Crystal record: SrMn2P2O10 (Fddd)

The starting structure is that of SrV2P2O10 (Fdd2), with V replaced by Mn.

VASP relaxed the atoms and the lattice in PBE+U, with PBE PAW potentials (O, P, Mn_pv, Sr_sv), a 520 eV cutoff, Gaussian smearing of 0.05 eV, U = 3.9 eV on Mn d and 4×4×4 k-points along the computed cell's own vectors. r2SCAN was run once at that geometry, with no U, from the same starting spins. The spins are collinear and spin–orbit coupling is left out, so no moment has an orbital part. An atom's moment is the part within a sphere round it, so the atoms' moments needn't add up to the cell's. In a test, such moments on V to Ni lay typically 0.2 to 0.4 μB from measured ordered moments. In a test, a search of spin orders like the one below ended with antiparallel spins for three in four known antiferromagnets, and with parallel ones for seven in eight ferromagnets.

Computing times, on virtual CPUs of a shared server
Method | k-points | Work | Runs | Total CPU time
PBE+U (VASP) | 4×4×4 | 1 cell of 30 atoms, relaxed | 6 | 8.6 h
r2SCAN (VASP) | 4×4×4 | 1 cell of 30 atoms, fixed geometry | 1 | 2.2 h
A total includes any relaxation, mostly from another method's geometry, and further runs for band edges, spin states, other properties or references, whose cells and meshes can differ.

A machine-learned potential finds that the relaxed structure, once disturbed, distorts and gains about 6 meV per atom or more. In a metal, r2SCAN tends to overstate moments. The PBE+U formation energy is against the pure elements, each relaxed by the same method but with no U on Mn. It includes the fitted corrections of Wang et al. (2021) that the Materials Project uses: −0.687 eV for each O and −1.668 eV for each Mn. In a test on known compounds, such values lay typically 0.05 eV per atom from measured enthalpies, and over 0.18 in one case of ten. It doesn't show whether the crystal is stable against other compounds.

Net spin moment of the 30-atom cell: PBE+U gives 12.00 μB, r2SCAN gives 12.00 μB
Formation energy: PBE+U gives −2.458 eV/atom
Volume: PBE+U gives 11.87 Å³ per atom

In PBE+U the state given has antiparallel spins that don't cancel, and no gap or one of under 0.1 eV. Its spins started with sizes of 5 μB on Mn. The crystal was first relaxed from a start with parallel spins, and two other patterns of signs were then tried at that geometry. The first state is the one given. The nearest other had antiparallel spins that cancel, and lay 99 meV per atom of Mn above it. An order that wasn't tried may lie lower. The relaxation kept the symmetry of the atoms and their starting spins. Any distortions of under 0.02 Å were then averaged out. The crystal started in the space group Fdd2 and ended in Fddd.

The crystal is orthorhombic (Fddd). Its 30-atom cell in POSCAR format:
SrMn2P2O10
1.0
0 8.0353 3.7752
5.8703 0 3.7752
5.8703 8.0353 0
O P Mn Sr
20 4 4 2
Direct
0.5769 0.2734 0.2299
0.853 0.172 0.6134
0.9943 0.6907 0.3126
0.8413 0.6763 0.8237
0.3794 0.631 0.1543
0.6366 0.8883 0.397
0.4263 0.5913 0.4087
0.0201 0.3302 0.6731
0.2734 0.5769 0.9198
0.172 0.853 0.3617
0.6763 0.8413 0.6587
0.631 0.3794 0.8353
0.4147 0.0957 0.619
0.0957 0.4147 0.8706
0.5913 0.4263 0.5737
0.8883 0.6366 0.078
0.9374 0.2476 0.2557
0.3302 0.0201 0.9766
0.6907 0.9943 0.0024
0.2476 0.9374 0.5593
0.2185 0.7992 0.2008
0.4685 0.0492 0.4508
0.7992 0.2185 0.7815
0.0492 0.4685 0.0315
0.6338 0.6338 0.6162
0.1338 0.6338 0.6162
0.6338 0.6338 0.1162
0.6338 0.1338 0.6162
0.0088 0.0088 0.9912
0.2588 0.2588 0.2412

Spin moments in μB, in the same order of atoms:
PBE+U: −0.04 −0.06 −0.04 −0.51 −0.06 −0.06 −0.51 −0.04 −0.04 −0.06 −0.51 −0.06 −0.06 −0.06 −0.51 −0.06 −0.04 −0.04 −0.04 −0.04 0.02 0.02 0.02 0.02 3.72 3.72 3.72 3.72 0.00 0.00
r2SCAN: −0.02 −0.02 −0.02 −0.33 −0.02 −0.02 −0.33 −0.02 −0.02 −0.02 −0.33 −0.02 −0.02 −0.02 −0.33 −0.02 −0.02 −0.02 −0.02 −0.02 0.02 0.02 0.02 0.02 3.37 3.37 3.37 3.37 0.00 0.00